Relaxed structures: Mo

In pure Mo, one Mo atom in 32 was replaced by In, Sn or Pb. All runs used one cell of 32 atoms, in which the atoms and the lattice relaxed.

In substituting for Mo in Mo (Im-3m), 1 in 32, relaxed in r2SCAN (VASP):
{"group": "Fm-3m", "cell": {"a": 12.651}, "sites": [["In", "4a", 0, 0, 0], ["Mo", "4b", 0, 0, 0.5], ["Mo", "8c", 0.25, 0.25, 0.25], ["Mo", "24d", 0, 0.25, 0.25], ["Mo", "24e", 0, 0, 0.2493], ["Mo", "32f", 0.124, 0.124, 0.376], ["Mo", "32f", 0.1286, 0.1286, 0.1286]]}

In substituting for Mo in Mo (Im-3m), 1 in 32, relaxed in PBEsol (VASP):
{"group": "Fm-3m", "cell": {"a": 12.558}, "sites": [["In", "4a", 0, 0, 0], ["Mo", "4b", 0, 0, 0.5], ["Mo", "8c", 0.25, 0.25, 0.25], ["Mo", "24d", 0, 0.25, 0.25], ["Mo", "24e", 0, 0, 0.2494], ["Mo", "32f", 0.1241, 0.1241, 0.3759], ["Mo", "32f", 0.1286, 0.1286, 0.1286]]}

Sn substituting for Mo in Mo (Im-3m), 1 in 32, relaxed in r2SCAN (VASP):
{"group": "Fm-3m", "cell": {"a": 12.652}, "sites": [["Mo", "4b", 0, 0, 0.5], ["Mo", "8c", 0.25, 0.25, 0.25], ["Mo", "24d", 0, 0.25, 0.25], ["Mo", "24e", 0, 0, 0.2499], ["Mo", "32f", 0.1242, 0.1242, 0.3758], ["Mo", "32f", 0.1284, 0.1284, 0.1284], ["Sn", "4a", 0, 0, 0]]}

Sn substituting for Mo in Mo (Im-3m), 1 in 32, relaxed in PBEsol (VASP):
{"group": "Fm-3m", "cell": {"a": 12.559}, "sites": [["Mo", "4b", 0, 0, 0.5], ["Mo", "8c", 0.25, 0.25, 0.25], ["Mo", "24d", 0, 0.25, 0.25], ["Mo", "24e", 0, 0, 0.2502], ["Mo", "32f", 0.1243, 0.1243, 0.3757], ["Mo", "32f", 0.1284, 0.1284, 0.1284], ["Sn", "4a", 0, 0, 0]]}

Pb substituting for Mo in Mo (Im-3m), 1 in 32, relaxed in r2SCAN (VASP):
{"group": "Fm-3m", "cell": {"a": 12.672}, "sites": [["Mo", "4b", 0, 0, 0.5], ["Mo", "8c", 0.25, 0.25, 0.25], ["Mo", "24d", 0, 0.25, 0.25], ["Mo", "24e", 0, 0, 0.2509], ["Mo", "32f", 0.124, 0.124, 0.376], ["Mo", "32f", 0.1293, 0.1293, 0.1293], ["Pb", "4a", 0, 0, 0]]}

Pb substituting for Mo in Mo (Im-3m), 1 in 32, relaxed in PBEsol (VASP):
{"group": "Fm-3m", "cell": {"a": 12.579}, "sites": [["Mo", "4b", 0, 0, 0.5], ["Mo", "8c", 0.25, 0.25, 0.25], ["Mo", "24d", 0, 0.25, 0.25], ["Mo", "24e", 0, 0, 0.2511], ["Mo", "32f", 0.1242, 0.1242, 0.3758], ["Mo", "32f", 0.1293, 0.1293, 0.1293], ["Pb", "4a", 0, 0, 0]]}
